Relaxed structures: Cu

In pure Cu, every Cu atom was replaced by Rh, Ag or Au. Each began in the structure of Cu, and the atoms and the lattice relaxed within its symmetry.

Rh (Fm-3m), relaxed in revPBE (GPAW):
{"group": "Fm-3m", "cell": {"a": 3.856}, "sites": [["Rh", "4a", 0, 0, 0]]}

Au (Fm-3m), relaxed in revPBE (GPAW):
{"group": "Fm-3m", "cell": {"a": 4.203}, "sites": [["Au", "4a", 0, 0, 0]]}
